Crystal record: Rb4Au4SeS3 (Imm2)

Rb4Au4SeS3 was built from RbAuS (Cmcm) by replacing 25% of the S by Se in an ordered pattern.

Method
r2SCAN: meta-GGA DFT (our DFT code), gave the structure
HSE06: hybrid DFT (our DFT code), at the r2SCAN geometry
PBEsol: plane-wave DFT (our DFT code), relaxed for itself

Computing times, on virtual CPUs of a shared AMD EPYC server
Method | k-points | One run
r2SCAN (our DFT code) | 4×4×4 | 1.6 min on 1 CPU
PBEsol (our DFT code) | 4×4×4 | 52 s on 1 CPU
TASK (GPAW) | 4×4×4 | not given
r2SCAN50 (VASP) | 2×2×2 | not given
HSE06 (our DFT code) | 2×2×2 | 57 s on 1 CPU
One run is the wall time to compute the 12-atom cell from scratch, at fixed geometry with those k-points, plus any analysis of its bands, orbitals and charges, which differs between methods.

The formation energy's elemental references include the S8 molecule.

Structure
The crystal is orthorhombic (Imm2). Its primitive cell in POSCAR format:
Rb4Au4SeS3
1.0
-6.6931 0 0
0 -8.204 0
3.3466 4.102 6.7563
Se S Rb Au
1 3 4 4
Direct
0.875 0.0771 0.75
0.375 0.5716 0.75
0.6208 0.4224 0.2416
0.1292 0.9307 0.2584
0.875 0.5105 0.75
0.375 0.997 0.75
0.623 0.9969 0.246
0.127 0.5009 0.254
0.2519 0.2512 0.5038
0.7446 0.7418 0.4892
0.0054 0.0026 0.0108
0.4981 0.4974 0.9962

Properties
Band gap (eV): r2SCAN gives 2.28, HSE06 gives 2.85, PBEsol gives 1.79
Formation energy (eV/atom): r2SCAN gives −0.890, PBEsol gives −0.722
Volume per atom (Å³): r2SCAN gives 30.92, PBEsol gives 30.01
Bulk modulus (GPa): PBEsol gives 15
Harmonic-mean electron mass (m_e): r2SCAN gives 0.407, PBEsol gives 0.391

In r2SCAN the gap is indirect; the valence edge is mainly S p and Au d. r2SCAN50 typically makes a semiconductor's gap 2.2 eV too wide. The hybrid r2SCAN50 in the program VASP disagrees on the band gap, giving 5.27 eV.

Stability
At 0 K, r2SCAN finds a vibration that is very soft or unstable.